BaSrCuO3 (Pmmm)

BaSrCuO3 was derived from Ba2CuO3 (Immm) by making a 1 + 1 superlattice of Ba and Sr (100) planes.

How was it computed?
Structure relaxed by r2SCAN in our DFT code. Relaxed separately: the hybrid HSE06 (our DFT code) and PBEsol (our DFT code).

Computing times, on virtual CPUs of a shared AMD EPYC server
Method | k-points | One run
r2SCAN (our DFT code) | 8×8×3 | 2.6 min on 1 CPU
r2SCAN (VASP) | 8×8×3 | not given
PBEsol (our DFT code) | 8×8×3 | 1.9 min on 1 CPU
OFR2 (VASP) | 8×8×3 | not given
r2SCAN+rVV10 (our DFT code) | 8×8×3 | 64 s on 2 CPUs
HSE06 (our DFT code) | 8×8×3 | 71 s on 12 CPUs
PBEsol+DMFT (w2dynamics) | 10×8×4 | not given
One run is the wall time to compute the 12-atom cell from scratch, at fixed geometry with those k-points, plus any analysis of its bands, orbitals and charges, which differs between methods. DMFT's k-points and times are for primitive cells, which can have fewer atoms, and one run covers its bands and all the iterations of its loop.

HSE06 tends to make a metal's bands too wide and its moments too large, so a GGA is often nearer to measurement. The density of states is a broadened average over interpolated bands, and can be 20% or more from the value at the Fermi level itself. The spins were started parallel, and another order may lie lower. The k-mesh alone can make changes of about 3% in the density of states, so its trend here is hardly resolved.

Where are the atoms?
The crystal is orthorhombic (Pmmm). Its primitive cell in fractional coordinates:
a, b, c = 3.668, 4.031, 12.857 Å; α, β, γ = 90°, 90°, 90°
O 0 0.5 0
O 0.5 0 0.5
O 0 0 0.8467
O 0.5 0.5 0.3526
O 0 0 0.1533
O 0.5 0.5 0.6474
Cu 0 0 0
Cu 0.5 0.5 0.5
Sr 0 0 0.6426
Sr 0 0 0.3574
Ba 0.5 0.5 0.1491
Ba 0.5 0.5 0.8509

What is known of its stability?
At 0 K, the machine-learned potential MACE-MPA-0 finds no imaginary vibration in a supercell of 48 atoms.

What does the calculation predict?
Formation energy (eV/atom): r2SCAN gives −2.213, HSE06 gives −1.978, PBEsol gives −2.076
Spin moment per atom (μB): r2SCAN gives 0.04, HSE06 gives 0.04, PBEsol gives 0.03
Volume per atom (Å³): r2SCAN gives 15.84, HSE06 gives 15.82, PBEsol gives 15.46
Density of states within 0.4 eV of E_F (states/eV per atom): r2SCAN gives 0.13, HSE06 gives 0.11, PBEsol gives 0.13

It has no band gap in r2SCAN, and the states at the Fermi level are mainly O p and Cu d. It has none in HSE06 either. With 11×10×4 k-points in place of 8×8×3, r2SCAN gives a spin moment per atom of 0.00 μB. Dynamical mean-field theory (PBEsol+DMFT in w2dynamics; U = 9.4 eV and J = 0.98 eV on Cu d; a static U of 8 eV on O p) describes the paramagnet at 600 K. Such results depend on U and J, and some true Mott insulators stay metals. The paramagnet is a Fermi liquid. It has a mass enhancement of 1.6 and no large unscreened d moment. These are doubtful, since the loop parted the Cu sites' d counts by 0.4 electrons, which may be an artefact of its fixed density.